Relaxed structures: Y2IrNi3

One point defect at a time was put into Y2IrNi3: Ni vacancy; Ni-on-Y antisite; Ir vacancy. The perfect cell has 24 atoms. Its lattice was held, and the atoms relaxed.

A neutral Ni vacancy in Y2IrNi3 (R-3m), 24-atom cell, relaxed in r2SCAN:
{"group": "C2/m", "cell": {"a": 10.371, "b": 10.088, "c": 7.234, "beta": 92.21}, "sites": [["Ir", "4h", 0, 0.2533, 0.5], ["Ir", "4i", 0.2474, 0, 0.9939], ["Ni", "2a", 0, 0, 0], ["Ni", "4f", 0.25, 0.25, 0.5], ["Ni", "8j", 0.1252, 0.1267, 0.2493], ["Ni", "8j", 0.1319, 0.3762, 0.2535], ["Y", "4i", 0.1228, 0, 0.6225], ["Y", "4i", 0.1283, 0.5, 0.621], ["Y", "8j", 0.1233, 0.2528, 0.8775]]}

A neutral Ni vacancy in Y2IrNi3 (R-3m), 24-atom cell, relaxed in PBEsol:
{"group": "C2/m", "cell": {"a": 10.283, "b": 10.03, "c": 7.182, "beta": 91.99}, "sites": [["Ir", "4h", 0, 0.253, 0.5], ["Ir", "4i", 0.248, 0, 0.9947], ["Ni", "2a", 0, 0, 0], ["Ni", "4f", 0.25, 0.25, 0.5], ["Ni", "8j", 0.1253, 0.1264, 0.2495], ["Ni", "8j", 0.1309, 0.3762, 0.253], ["Y", "4i", 0.1231, 0, 0.6229], ["Y", "4i", 0.1274, 0.5, 0.6221], ["Y", "8j", 0.1237, 0.2525, 0.8773]]}

A neutral Ni-on-Y antisite in Y2IrNi3 (R-3m), 24-atom cell, relaxed in r2SCAN:
{"group": "R3m", "cell": {"a": 10.088, "c": 12.872}, "sites": [["Ir", "3a", 0, 0, 0.0028], ["Ir", "9b", 0.1667, 0.3334, 0.3331], ["Ni", "3a", 0, 0, 0.5994], ["Ni", "9b", 0.0829, 0.1658, 0.163], ["Ni", "9b", 0.1686, 0.0843, 0.8409], ["Ni", "18c", 0.086, 0.418, 0.1683], ["Y", "3a", 0, 0, 0.3939], ["Y", "9b", 0.034, 0.517, 0.37], ["Y", "9b", 0.1686, 0.3371, 0.9579]]}

A neutral Ni-on-Y antisite in Y2IrNi3 (R-3m), 24-atom cell, relaxed in PBEsol:
{"group": "R3m", "cell": {"a": 10.03, "c": 12.745}, "sites": [["Ir", "3a", 0, 0, 0.0023], ["Ir", "9b", 0.1673, 0.3346, 0.333], ["Ni", "3a", 0, 0, 0.6043], ["Ni", "9b", 0.0829, 0.1658, 0.164], ["Ni", "9b", 0.1677, 0.0839, 0.8389], ["Ni", "18c", 0.0857, 0.4181, 0.168], ["Y", "3a", 0, 0, 0.3939], ["Y", "9b", 0.03, 0.515, 0.3698], ["Y", "9b", 0.1685, 0.3369, 0.9581]]}

A neutral Ir vacancy in Y2IrNi3 (R-3m), 24-atom cell, relaxed in r2SCAN:
{"group": "R-3m", "cell": {"a": 10.088, "c": 12.872}, "sites": [["Ir", "9e", 0, 0.5, 0], ["Ni", "18g", 0, 0.2527, 0.5], ["Ni", "18h", 0.0814, 0.1628, 0.1709], ["Y", "6c", 0, 0, 0.3786], ["Y", "18h", 0.004, 0.502, 0.6226]]}

A neutral Ir vacancy in Y2IrNi3 (R-3m), 24-atom cell, relaxed in PBEsol:
{"group": "R-3m", "cell": {"a": 10.03, "c": 12.745}, "sites": [["Ir", "9e", 0, 0.5, 0], ["Ni", "18g", 0, 0.2526, 0.5], ["Ni", "18h", 0.0815, 0.163, 0.1701], ["Y", "6c", 0, 0, 0.3781], ["Y", "18h", 0.004, 0.502, 0.6229]]}
